Al2GaTe2S2 (Pm)

Al2GaTe2S2 was modelled from In2GaTe2S2 (Pm; itself made from In2GaS4 by substitution) by replacing In by Al.

How was it computed?
The DFT code relaxed the cell in PBE, with the DFT code's soft PAW datasets, plane waves to 420 eV, Gaussian smearing of 0.1 eV. That geometry also served for the hybrid HSE06.

Computing times, on virtual CPUs of a shared Intel Xeon (Granite Rapids) server
Method | k-points | One run
PBE | 5×8×3 | 3 min on 2 CPUs
r2SCAN | 5×8×3 | 10 min on 1 CPU
HSE06 | 3×5×2 | 7.1 min on 4 CPUs
One run is the wall time to compute the 14-atom cell from scratch, at fixed geometry with those k-points, plus any analysis of its bands, orbitals and charges, which differs between methods.

An atom moved by 1.0 Å as the cell relaxed, so its bonds may not be those that it was built with. The HSE06 k-mesh misses a band edge, which was reached by a step of 0.39 eV along the PBE bands. Spin-orbit coupling is left out of the properties listed below, though the crystal holds Te. The formation energy's elemental references include the S8 molecule.

What does the calculation predict?
Property | PBE | HSE06
Band gap (eV) | 0.44 | 0.90
Formation energy (eV/atom) | −0.494 | n/a
Volume per atom (Å³) | 26.73 | n/a

In PBE the gap is indirect; the valence edge is mainly S p, Ga s and Te p; the conduction edge is mainly Al s and Te p.

What is known of its stability?
At 0 K, the machine-learned potential PET-OMat-S finds no imaginary vibration in a supercell of 56 atoms.

Where are the atoms?
The crystal is monoclinic, Pm (No. 6), with a = 6.964 Å, b = 3.910 Å, c = 13.872 Å, β = 97.9°. Its sites are S 1a (0.894, 0, 0.6908), 1b (0.543, 1/2, 0.1046), 1b (0.785, 1/2, 0.9134), 1b (0.415, 1/2, 0.6781); Ga 1a (0.250, 0, 0.5865), 1b (0.738, 1/2, 0.7278); Al 1b (0.123, 1/2, 0.9774), 1a (0.094, 0, 0.2973), 1a (0.648, 0, 0.0072), 1b (0.607, 1/2, 0.2663); Te 1a (0.027, 0, 0.1089), 1a (0.299, 0, 0.8891), 1a (0.465, 0, 0.3648), 1b (0.944, 1/2, 0.3877).